Relaxed structures: Sr2Au4CuSi3

One point defect at a time was put into Sr2Au4CuSi3: Cu-on-Au antisite (site 1 of 3); Au vacancy (site 2 of 3). The perfect cell has 30 atoms. Its lattice was held, and the atoms relaxed.

Sr2Au4CuSi3 (P-4m2), relaxed in PBEsol (VASP):
{"group": "P-4m2", "cell": {"a": 4.388, "c": 10.079}, "sites": [["Au", "1c", 0.5, 0.5, 0.5], ["Au", "1d", 0, 0, 0.5], ["Au", "2g", 0, 0.5, 0.8746], ["Cu", "1a", 0, 0, 0], ["Si", "1b", 0.5, 0.5, 0], ["Si", "2g", 0, 0.5, 0.631], ["Sr", "2g", 0, 0.5, 0.2454]]}

A neutral Cu-on-Au antisite (site 1 of 3) in Sr2Au4CuSi3 (P-4m2), 30-atom cell, relaxed in r2SCAN (VASP):
{"group": "C222", "cell": {"a": 6.254, "b": 18.761, "c": 10.15}, "sites": [["Au", "2d", 0, 0, 0.5], ["Au", "4h", 0, 0.1662, 0.5], ["Au", "4h", 0, 0.3386, 0.5], ["Au", "4k", 0.25, 0.25, 0.872], ["Au", "8l", 0.2495, 0.4163, 0.1249], ["Cu", "2a", 0, 0, 0], ["Cu", "2c", 0, 0.5, 0.5], ["Cu", "4g", 0, 0.3321, 0], ["Si", "2b", 0, 0.5, 0], ["Si", "4g", 0, 0.1674, 0], ["Si", "4k", 0.25, 0.25, 0.6273], ["Si", "8l", 0.2434, 0.4202, 0.3705], ["Sr", "4k", 0.25, 0.25, 0.249], ["Sr", "8l", 0.2488, 0.083, 0.753]]}

A neutral Cu-on-Au antisite (site 1 of 3) in Sr2Au4CuSi3 (P-4m2), 30-atom cell, relaxed in PBEsol (VASP):
{"group": "C222", "cell": {"a": 6.205, "b": 18.614, "c": 10.079}, "sites": [["Au", "2d", 0, 0, 0.5], ["Au", "4h", 0, 0.1652, 0.5], ["Au", "4h", 0, 0.3379, 0.5], ["Au", "4k", 0.25, 0.25, 0.8707], ["Au", "8l", 0.2495, 0.4161, 0.1251], ["Cu", "2a", 0, 0, 0], ["Cu", "2c", 0, 0.5, 0.5], ["Cu", "4g", 0, 0.3318, 0], ["Si", "2b", 0, 0.5, 0], ["Si", "4g", 0, 0.1677, 0], ["Si", "4k", 0.25, 0.25, 0.6266], ["Si", "8l", 0.2427, 0.4204, 0.3704], ["Sr", "4k", 0.25, 0.25, 0.2483], ["Sr", "8l", 0.2491, 0.0829, 0.7541]]}

A neutral Au vacancy (site 2 of 3) in Sr2Au4CuSi3 (P-4m2), 30-atom cell, relaxed in r2SCAN (VASP):
{"group": "C222", "cell": {"a": 6.254, "b": 18.761, "c": 10.15}, "sites": [["Au", "2c", 0, 0.5, 0.5], ["Au", "4h", 0, 0.1579, 0.5], ["Au", "4h", 0, 0.3231, 0.5], ["Au", "4k", 0.25, 0.25, 0.8832], ["Au", "8l", 0.2487, 0.0815, 0.1329], ["Cu", "2a", 0, 0, 0], ["Cu", "4g", 0, 0.3394, 0], ["Si", "2b", 0, 0.5, 0], ["Si", "4g", 0, 0.1631, 0], ["Si", "4k", 0.25, 0.25, 0.6363], ["Si", "8l", 0.2346, 0.4132, 0.3768], ["Sr", "4k", 0.25, 0.25, 0.2414], ["Sr", "8l", 0.2463, 0.082, 0.7465]]}

A neutral Au vacancy (site 2 of 3) in Sr2Au4CuSi3 (P-4m2), 30-atom cell, relaxed in PBEsol (VASP):
{"group": "C222", "cell": {"a": 6.205, "b": 18.614, "c": 10.079}, "sites": [["Au", "2c", 0, 0.5, 0.5], ["Au", "4h", 0, 0.1607, 0.5], ["Au", "4h", 0, 0.3238, 0.5], ["Au", "4k", 0.25, 0.25, 0.8843], ["Au", "8l", 0.2482, 0.0812, 0.1344], ["Cu", "2a", 0, 0, 0], ["Cu", "4g", 0, 0.3402, 0], ["Si", "2b", 0, 0.5, 0], ["Si", "4g", 0, 0.1623, 0], ["Si", "4k", 0.25, 0.25, 0.6377], ["Si", "8l", 0.2375, 0.4136, 0.3778], ["Sr", "4k", 0.25, 0.25, 0.2399], ["Sr", "8l", 0.2473, 0.0823, 0.7474]]}
